Relaxed structures: Ti2CoIn

Films of Ti2CoIn were cut with (100) or (110) faces. Each has the bulk's composition, and bare surfaces. Indices refer to the conventional cell of the ordered crystal (C2/m). The in-plane lattice was held at the bulk's, and all atoms relaxed.

Ti2CoIn (C2/m), relaxed in PBEsol:
{"group": "C2/m", "cell": {"a": 12.373, "b": 3.082, "c": 6.887, "beta": 96.65}, "sites": [["Co", "4i", 0.0954, 0.5, 0.5759], ["In", "4i", 0.1203, 0.5, 0.9661], ["Ti", "4i", 0.0564, 0, 0.3107], ["Ti", "4i", 0.2351, 0, 0.6647]]}

Ti2CoIn (C2/m), relaxed in r2SCAN+rVV10:
{"group": "C2/m", "cell": {"a": 12.482, "b": 3.082, "c": 6.913, "beta": 96.75}, "sites": [["Co", "4i", 0.0953, 0.5, 0.5765], ["In", "4i", 0.1194, 0.5, 0.9662], ["Ti", "4i", 0.0561, 0, 0.3112], ["Ti", "4i", 0.2348, 0, 0.6653]]}

The (100) surface of Ti2CoIn (C2/m), 12.3 Å film, relaxed in r2SCAN:
16
Lattice="3.0934 0 0 0 6.9335 0 0 0 24.9248" pbc="T T F"
Ti 1.547 1.868 6.685
In 0 6.526 7.77
Co 0 2.309 8.147
Ti 1.547 4.189 8.786
Ti 1.547 1.338 10.054
Co 0 3.149 10.488
In 0 5.823 10.873
Ti 1.547 3.529 12.254
Ti 0 1.239 12.671
In 1.547 5.878 14.052
Co 1.547 1.619 14.437
Ti 0 3.43 14.871
Ti 0 0.579 16.139
Co 1.547 2.459 16.777
In 1.547 5.176 17.155
Ti 0 2.9 18.24

The (100) surface of Ti2CoIn (C2/m), 12.3 Å film, relaxed in PBEsol:
16
Lattice="3.0819 0 0 0 6.8871 0 0 0 24.9248" pbc="T T F"
Ti 1.541 1.843 6.741
In 0 6.467 7.822
Co 0 2.282 8.207
Ti 1.541 4.151 8.831
Ti 1.541 1.306 10.079
Co 0 3.112 10.53
In 0 5.774 10.892
Ti 1.541 3.514 12.268
Ti 0 1.222 12.657
In 1.541 5.849 14.033
Co 1.541 1.624 14.395
Ti 0 3.43 14.846
Ti 0 0.585 16.094
Co 1.541 2.454 16.718
In 1.541 5.157 17.103
Ti 0 2.893 18.184

The (100) surface of Ti2CoIn (C2/m), 12.3 Å film, relaxed in r2SCAN+rVV10:
16
Lattice="3.0821 0 0 0 6.9131 0 0 0 24.9248" pbc="T T F"
Ti 1.541 1.865 6.693
In 0 6.507 7.788
Co 0 2.3 8.163
Ti 1.541 4.18 8.8
Ti 1.541 1.324 10.058
Co 0 3.139 10.496
In 0 5.804 10.882
Ti 1.541 3.523 12.259
Ti 0 1.231 12.666
In 1.541 5.863 14.043
Co 1.541 1.615 14.429
Ti 0 3.429 14.866
Ti 0 0.574 16.125
Co 1.541 2.454 16.762
In 1.541 5.16 17.137
Ti 0 2.889 18.232

The (110) surface of Ti2CoIn (C2/m), 9.0 Å film, relaxed in r2SCAN:
24
Lattice="6.9335 -0.0137 0 -0.7345 6.4167 0 0 0 21.6303" pbc="T T F"
Ti 1.218 6.298 6.856
Ti 3.709 2.847 7.15
In 6.129 0.85 7.605
In 6.406 3.951 7.558
Co 2.102 4.383 7.968
Co 3.437 0.703 8.245
Ti 1.5 2.258 8.891
Ti 4.058 5.066 9.082
Ti 1.122 5.825 9.623
Ti 4.266 2.299 9.834
Co 2.447 3.966 10.612
In 6.49 0.541 10.774
In -0.287 3.585 10.857
Co 3.757 0.16 11.018
Ti 1.937 1.827 11.797
Ti 4.347 4.717 12.007
Ti 1.411 5.476 12.549
Ti 4.703 1.867 12.74
Co 2.766 3.423 13.385
Co 3.367 6.16 13.662
In 0.074 3.275 14.026
In 6.731 0.161 14.073
Ti 2.494 1.279 14.48
Ti 4.251 4.244 14.775

The (110) surface of Ti2CoIn (C2/m), 9.0 Å film, relaxed in PBEsol:
24
Lattice="6.8871 0 0 -0.717 6.3353 0 0 0 21.6303" pbc="T T F"
Ti 1.268 6.239 6.89
Ti 3.737 2.79 7.183
In 6.129 0.814 7.638
In 6.401 3.923 7.579
Co 2.137 4.299 7.985
Co 3.489 0.671 8.268
Ti 1.519 2.205 8.896
Ti 4.09 4.995 9.13
Ti 1.12 5.755 9.603
Ti 4.241 2.293 9.862
Co 2.429 3.92 10.619
In 6.453 0.538 10.801
In -0.283 3.549 10.83
Co 3.741 0.166 11.012
Ti 1.929 1.793 11.769
Ti 4.333 4.667 12.027
Ti 1.363 5.427 12.5
Ti 4.651 1.881 12.734
Co 2.681 3.416 13.362
Co 3.316 6.123 13.645
In 0.042 3.272 13.993
In 6.656 0.163 14.051
Ti 2.433 1.297 14.447
Ti 4.186 4.182 14.74

The (110) surface of Ti2CoIn (C2/m), 9.0 Å film, relaxed in r2SCAN+rVV10:
24
Lattice="6.9131 -0.0076 0 -0.7267 6.3873 0 0 0 21.6303" pbc="T T F"
Ti 1.24 6.261 6.852
Ti 3.714 2.827 7.148
In 6.129 0.834 7.619
In 6.399 3.934 7.572
Co 2.117 4.351 7.974
Co 3.447 0.687 8.247
Ti 1.506 2.239 8.898
Ti 4.068 5.043 9.097
Ti 1.121 5.795 9.615
Ti 4.26 2.286 9.831
Co 2.44 3.949 10.616
In 6.476 0.541 10.783
In -0.287 3.572 10.847
Co 3.749 0.164 11.014
Ti 1.928 1.826 11.799
Ti 4.341 4.705 12.016
Ti 1.395 5.457 12.533
Ti 4.683 1.874 12.732
Co 2.742 3.425 13.383
Co 3.346 6.149 13.656
In 0.06 3.279 14.011
In 6.703 0.171 14.058
Ti 2.475 1.286 14.482
Ti 4.223 4.24 14.778
